Relaxed structures: FeNiSe4

In FeNiSe4, one Ni atom in 6 was replaced by Mn or Co. All runs used one cell of 36 atoms, in which the atoms and the lattice relaxed.

Mn substituting for Ni in FeNiSe4 (C2/m), 1 in 6, spin-polarized, relaxed in r2SCAN+rVV10:
{"group": "C2/m", "cell": {"a": 12.209, "b": 10.593, "c": 12.173, "beta": 119.44}, "sites": [["Fe", "4i", 0.2498, 0, 0.7503], ["Fe", "8j", 0.2488, 0.1672, 0.2501], ["Mn", "2a", 0, 0, 0], ["Ni", "2d", 0, 0.5, 0.5], ["Ni", "4g", 0, 0.334, 0], ["Ni", "4h", 0, 0.1669, 0.5], ["Se", "4i", 0.1025, 0, 0.2335], ["Se", "4i", 0.1039, 0.5, 0.7255], ["Se", "4i", 0.1413, 0.5, 0.0215], ["Se", "4i", 0.1416, 0, 0.523], ["Se", "8j", 0.1021, 0.1672, 0.7257], ["Se", "8j", 0.103, 0.334, 0.2265], ["Se", "8j", 0.1417, 0.3338, 0.5218], ["Se", "8j", 0.1455, 0.1705, 0.0207]]}

Mn substituting for Ni in FeNiSe4 (C2/m), 1 in 6, spin-polarized, relaxed in rVV10:
{"group": "C2/m", "cell": {"a": 12.457, "b": 10.532, "c": 12.235, "beta": 119.12}, "sites": [["Fe", "4i", 0.2496, 0.5, 0.2495], ["Fe", "8j", 0.2468, 0.165, 0.2485], ["Mn", "2a", 0, 0, 0], ["Ni", "2d", 0, 0.5, 0.5], ["Ni", "4g", 0, 0.3322, 0], ["Ni", "4h", 0, 0.1675, 0.5], ["Se", "4i", 0.1026, 0, 0.2336], ["Se", "4i", 0.1077, 0.5, 0.7292], ["Se", "4i", 0.1429, 0.5, 0.0234], ["Se", "4i", 0.1441, 0, 0.5246], ["Se", "8j", 0.1059, 0.3331, 0.229], ["Se", "8j", 0.1078, 0.1682, 0.7286], ["Se", "8j", 0.145, 0.3339, 0.5244], ["Se", "8j", 0.1468, 0.1675, 0.0207]]}

Co substituting for Ni in FeNiSe4 (C2/m), 1 in 6, spin-polarized, relaxed in r2SCAN+rVV10:
{"group": "C2/m", "cell": {"a": 12.118, "b": 10.575, "c": 12.069, "beta": 119.02}, "sites": [["Co", "2a", 0, 0, 0], ["Fe", "4i", 0.2491, 0, 0.751], ["Fe", "8j", 0.2499, 0.1661, 0.2493], ["Ni", "2d", 0, 0.5, 0.5], ["Ni", "4g", 0, 0.3329, 0], ["Ni", "4h", 0, 0.1667, 0.5], ["Se", "4i", 0.1007, 0, 0.2247], ["Se", "4i", 0.103, 0.5, 0.7272], ["Se", "4i", 0.1426, 0.5, 0.0208], ["Se", "4i", 0.1428, 0, 0.5233], ["Se", "8j", 0.1013, 0.167, 0.7272], ["Se", "8j", 0.1031, 0.3328, 0.2259], ["Se", "8j", 0.1406, 0.1647, 0.0201], ["Se", "8j", 0.1424, 0.3336, 0.5218]]}

Co substituting for Ni in FeNiSe4 (C2/m), 1 in 6, spin-polarized, relaxed in rVV10:
{"group": "C2/m", "cell": {"a": 12.339, "b": 10.532, "c": 12.151, "beta": 118.49}, "sites": [["Co", "2a", 0, 0, 0], ["Fe", "4i", 0.2493, 0, 0.7509], ["Fe", "8j", 0.25, 0.3338, 0.7506], ["Ni", "2d", 0, 0.5, 0.5], ["Ni", "4g", 0, 0.333, 0], ["Ni", "4h", 0, 0.1668, 0.5], ["Se", "4i", 0.1028, 0, 0.2261], ["Se", "4i", 0.1058, 0.5, 0.7297], ["Se", "4i", 0.1455, 0, 0.5246], ["Se", "4i", 0.1457, 0.5, 0.0229], ["Se", "8j", 0.105, 0.167, 0.7296], ["Se", "8j", 0.1056, 0.333, 0.2283], ["Se", "8j", 0.1438, 0.1643, 0.0222], ["Se", "8j", 0.1455, 0.3336, 0.5239]]}
